Relaxed structures: Cd4ZnS5

Films of Cd4ZnS5 with (100) faces were cut to different thicknesses. Each has the bulk's composition, and bare surfaces. Indices refer to the conventional cell of the ordered crystal (Imm2). On the cubic axes of the simpler crystal in which Zn and Cd aren't told apart, (100) is of the type {110}. The in-plane lattice was held at the bulk's, and all atoms relaxed.

Cd4ZnS5 (Imm2), relaxed in HSE06 (VASP):
{"group": "Imm2", "cell": {"a": 4.083, "b": 20.526, "c": 5.804}, "sites": [["Cd", "4d", 0, 0.1972, 0.0005], ["Cd", "4d", 0, 0.4045, 0.9982], ["S", "2b", 0, 0.5, 0.7161], ["S", "4d", 0, 0.0933, 0.7602], ["S", "4d", 0, 0.3005, 0.7595], ["Zn", "2a", 0, 0, 0.9969]]}

Cd4ZnS5 (Imm2), relaxed in PBEsol (VASP):
{"group": "Imm2", "cell": {"a": 4.04, "b": 20.319, "c": 5.744}, "sites": [["Cd", "4d", 0, 0.1969, 0.9999], ["Cd", "4d", 0, 0.4047, 0.9981], ["S", "2b", 0, 0.5, 0.7144], ["S", "4d", 0, 0.0928, 0.7609], ["S", "4d", 0, 0.3006, 0.76], ["Zn", "2a", 0, 0, 0.9979]]}

Cd4ZnS5 (Imm2), relaxed in r2SCAN (VASP):
{"group": "Imm2", "cell": {"a": 4.071, "b": 20.493, "c": 5.79}, "sites": [["Cd", "4d", 0, 0.1968, 0.0005], ["Cd", "4d", 0, 0.4049, 0.9978], ["S", "2b", 0, 0.5, 0.713], ["S", "4d", 0, 0.0927, 0.7611], ["S", "4d", 0, 0.3006, 0.7611], ["Zn", "2a", 0, 0, 0.996]]}

The (100) surface of Cd4ZnS5 (Imm2), 4.0 Å film, relaxed in HSE06 (VASP):
20
Lattice="5.8042 0 0 0 20.5261 0 0 0 15.0203" pbc="T T F"
S 4.325 0 6.241
S 4.095 4.163 6.244
S 4.095 16.363 6.244
S 4.088 8.362 6.49
S 4.088 12.164 6.49
Cd 3.137 2.018 7.032
Cd 3.137 18.508 7.032
Cd 3.092 6.21 7.21
Cd 3.092 14.316 7.21
Zn 3.129 10.263 7.303
Zn 0.227 0 7.718
Cd 0.189 4.053 7.81
Cd 0.189 16.473 7.81
Cd 0.235 8.245 7.989
Cd 0.235 12.281 7.989
S 1.186 1.901 8.53
S 1.186 18.626 8.53
S 1.193 6.1 8.776
S 1.423 10.263 8.779
S 1.193 14.426 8.776

The (100) surface of Cd4ZnS5 (Imm2), 4.0 Å film, relaxed in PBEsol (VASP):
20
Lattice="5.7443 0 0 0 20.3186 0 0 0 15.0203" pbc="T T F"
S 4.049 4.116 6.236
S 4.049 16.203 6.236
S 4.287 0 6.27
S 4.041 8.279 6.442
S 4.041 12.04 6.442
Cd 3.106 2 7.086
Cd 3.106 18.318 7.086
Cd 3.061 6.15 7.222
Cd 3.061 14.169 7.222
Zn 3.102 10.159 7.281
Zn 0.23 0 7.739
Cd 0.188 4.009 7.799
Cd 0.188 16.309 7.799
Cd 0.234 8.159 7.934
Cd 0.234 12.16 7.934
S 1.169 1.881 8.578
S 1.169 18.438 8.578
S 1.177 6.043 8.784
S 1.415 10.159 8.751
S 1.177 14.275 8.784

The (100) surface of Cd4ZnS5 (Imm2), 4.0 Å film, relaxed in r2SCAN (VASP):
20
Lattice="5.7903 0 0 0 20.4936 0 0 0 15.0203" pbc="T T F"
S 4.334 0 6.25
S 4.07 4.162 6.228
S 4.07 16.332 6.228
S 4.073 8.354 6.478
S 4.073 12.14 6.478
Cd 3.135 2.014 7.047
Cd 3.135 18.479 7.047
Cd 3.082 6.205 7.233
Cd 3.082 14.289 7.233
Zn 3.135 10.247 7.298
Zn 0.24 0 7.722
Cd 0.187 4.042 7.788
Cd 0.187 16.452 7.788
Cd 0.239 8.233 7.973
Cd 0.239 12.261 7.973
S 1.178 1.893 8.543
S 1.178 18.601 8.543
S 1.175 6.085 8.792
S 1.439 10.247 8.771
S 1.175 14.409 8.792

The (100) surface of Cd4ZnS5 (Imm2), 6.1 Å film, relaxed in HSE06 (VASP):
30
Lattice="5.8042 0 0 0 20.5261 0 0 0 17.0406" pbc="T T F"
S 4.287 4.134 6.314
S 4.287 16.392 6.314
S 4.266 8.37 6.358
S 4.266 12.156 6.358
S 4.453 0 6.478
Cd 3.103 2.036 6.824
Cd 3.102 6.24 6.785
Cd 3.102 14.286 6.785
Cd 3.103 18.49 6.824
Zn 3.158 10.263 6.917
Zn 5.628 0 8.52
S 1.231 1.947 8.52
Cd 5.589 4.078 8.52
S 1.271 6.17 8.52
Cd 5.637 8.282 8.52
S 1.488 10.263 8.52
Cd 5.637 12.244 8.52
S 1.271 14.356 8.52
Cd 5.589 16.448 8.52
S 1.231 18.579 8.52
Zn 3.158 10.263 10.123
Cd 3.103 2.036 10.216
Cd 3.103 18.49 10.216
Cd 3.102 6.24 10.256
Cd 3.102 14.286 10.256
S 4.453 0 10.562
S 4.287 4.134 10.727
S 4.266 8.37 10.683
S 4.266 12.156 10.683
S 4.287 16.392 10.727

The (100) surface of Cd4ZnS5 (Imm2), 6.1 Å film, relaxed in PBEsol (VASP):
30
Lattice="5.7443 0 0 0 20.3186 0 0 0 17.0406" pbc="T T F"
S 4.254 4.094 6.305
S 4.254 16.225 6.305
S 4.231 8.294 6.353
S 4.231 12.025 6.353
S 4.426 0 6.482
Cd 3.084 6.181 6.834
Cd 3.084 14.137 6.834
Cd 3.081 2.019 6.875
Cd 3.081 18.3 6.875
Zn 3.137 10.159 6.96
Zn 5.552 0 8.52
S 1.193 1.925 8.52
Cd 5.498 4.036 8.52
S 1.236 6.106 8.52
Cd 5.554 8.203 8.52
S 1.463 10.159 8.52
Cd 5.554 12.115 8.52
S 1.236 14.213 8.52
Cd 5.498 16.283 8.52
S 1.193 18.394 8.52
Zn 3.137 10.159 10.08
Cd 3.081 2.019 10.165
Cd 3.084 6.181 10.206
Cd 3.084 14.137 10.206
Cd 3.081 18.3 10.165
S 4.426 0 10.558
S 4.254 4.094 10.735
S 4.231 8.294 10.688
S 4.231 12.025 10.688
S 4.254 16.225 10.735

The (100) surface of Cd4ZnS5 (Imm2), 6.1 Å film, relaxed in r2SCAN (VASP):
30
Lattice="5.7903 0 0 0 20.4936 0 0 0 17.0406" pbc="T T F"
S 4.283 4.13 6.302
S 4.283 16.364 6.302
S 4.254 8.371 6.35
S 4.254 12.123 6.35
S 4.458 0 6.482
Cd 3.103 2.035 6.848
Cd 3.105 6.236 6.806
Cd 3.105 14.258 6.806
Cd 3.103 18.459 6.848
Zn 3.153 10.247 6.935
Zn 5.605 0 8.52
S 1.212 1.936 8.52
Cd 5.56 4.069 8.52
S 1.255 6.162 8.52
Cd 5.61 8.277 8.52
S 1.489 10.247 8.52
Cd 5.61 12.216 8.52
S 1.255 14.332 8.52
Cd 5.56 16.424 8.52
S 1.212 18.558 8.52
Zn 3.153 10.247 10.105
Cd 3.103 2.035 10.193
Cd 3.105 6.236 10.235
Cd 3.105 14.258 10.235
Cd 3.103 18.459 10.193
S 4.458 0 10.558
S 4.283 4.13 10.739
S 4.254 8.371 10.69
S 4.254 12.123 10.69
S 4.283 16.364 10.739

The (100) surface of Cd4ZnS5 (Imm2), 8.1 Å film, relaxed in HSE06 (VASP):
40
Lattice="5.8042 0 0 0 20.5261 0 0 0 19.0609" pbc="T T F"
S 4.272 4.15 6.223
S 4.272 16.376 6.223
S 4.492 0 6.398
S 4.225 8.39 6.37
S 4.225 12.136 6.37
Cd 3.181 2.035 6.879
Cd 3.141 6.236 6.901
Cd 3.141 14.29 6.901
Cd 3.181 18.491 6.879
Zn 3.158 10.263 7.087
Zn 5.745 0 8.346
Cd 5.693 4.07 8.297
Cd 5.693 16.456 8.297
Cd 5.707 8.279 8.398
Cd 5.707 12.247 8.398
S 1.296 1.942 8.516
S 1.296 18.584 8.516
S 1.311 6.165 8.601
S 1.311 14.361 8.601
S 1.509 10.263 8.682
S 4.411 0 10.379
S 4.213 4.098 10.46
S 4.198 8.321 10.545
S 4.198 12.205 10.545
S 4.213 16.428 10.46
Cd 2.804 1.984 10.663
Zn 2.843 10.263 10.715
Cd 2.804 18.542 10.663
Cd 2.791 6.193 10.763
Cd 2.791 14.333 10.763
Zn 0.255 0 11.974
Cd 0.239 4.027 12.16
Cd 0.279 8.228 12.182
Cd 0.279 12.298 12.182
Cd 0.239 16.499 12.16
S 1.323 1.873 12.691
S 1.59 10.263 12.663
S 1.323 18.653 12.691
S 1.369 6.113 12.838
S 1.369 14.413 12.838

The (100) surface of Cd4ZnS5 (Imm2), 8.1 Å film, relaxed in PBEsol (VASP):
40
Lattice="5.7443 0 0 0 20.3186 0 0 0 19.0609" pbc="T T F"
S 4.233 4.107 6.227
S 4.233 16.211 6.227
S 4.461 0 6.424
S 4.185 8.31 6.366
S 4.185 12.009 6.366
Cd 3.164 2.018 6.956
Cd 3.13 6.173 6.969
Cd 3.13 14.146 6.969
Cd 3.164 18.301 6.956
Zn 3.141 10.159 7.122
Cd 5.62 4.025 8.303
Cd 5.62 16.293 8.303
Zn 5.672 0 8.369
Cd 5.635 8.202 8.395
Cd 5.635 12.117 8.395
S 1.268 1.917 8.546
S 1.268 18.401 8.546
S 1.284 6.103 8.621
S 1.284 14.216 8.621
S 1.495 10.159 8.686
S 4.367 0 10.375
S 4.156 4.057 10.44
S 4.156 16.262 10.44
S 4.14 8.242 10.515
S 4.14 12.077 10.515
Cd 2.763 1.958 10.665
Zn 2.8 10.159 10.692
Cd 2.763 18.361 10.665
Cd 2.747 6.134 10.758
Cd 2.747 14.185 10.758
Zn 0.269 0 11.939
Cd 0.258 3.987 12.092
Cd 0.292 8.142 12.105
Cd 0.292 12.177 12.105
Cd 0.258 16.332 12.092
S 1.589 10.159 12.636
S 1.313 1.85 12.695
S 1.313 18.469 12.695
S 1.361 6.052 12.834
S 1.361 14.267 12.834

The (100) surface of Cd4ZnS5 (Imm2), 8.1 Å film, relaxed in r2SCAN (VASP):
40
Lattice="5.7903 0 0 0 20.4936 0 0 0 19.0609" pbc="T T F"
S 4.264 4.146 6.211
S 4.264 16.348 6.211
S 4.499 0 6.41
S 4.209 8.385 6.36
S 4.209 12.109 6.36
Cd 3.186 2.033 6.91
Cd 3.145 6.227 6.934
Cd 3.145 14.267 6.934
Cd 3.186 18.46 6.91
Zn 3.156 10.247 7.09
Cd 5.672 4.057 8.294
Cd 5.672 16.436 8.294
Zn 5.726 0 8.355
Cd 5.685 8.278 8.393
Cd 5.685 12.216 8.393
S 1.284 1.929 8.527
S 1.284 18.565 8.527
S 1.295 6.157 8.612
S 1.295 14.337 8.612
S 1.519 10.247 8.68
S 4.414 0 10.381
S 4.19 4.09 10.449
S 4.19 16.404 10.449
S 4.179 8.318 10.534
S 4.179 12.176 10.534
Cd 2.79 1.969 10.668
Zn 2.831 10.247 10.706
Cd 2.79 18.524 10.668
Cd 2.777 6.189 10.766
Cd 2.777 14.304 10.766
Zn 0.261 0 11.971
Cd 0.25 4.02 12.127
Cd 0.25 16.474 12.127
Cd 0.29 8.214 12.15
Cd 0.29 12.28 12.15
S 1.314 1.862 12.701
S 1.604 10.247 12.651
S 1.314 18.632 12.701
S 1.369 6.101 12.85
S 1.369 14.392 12.85
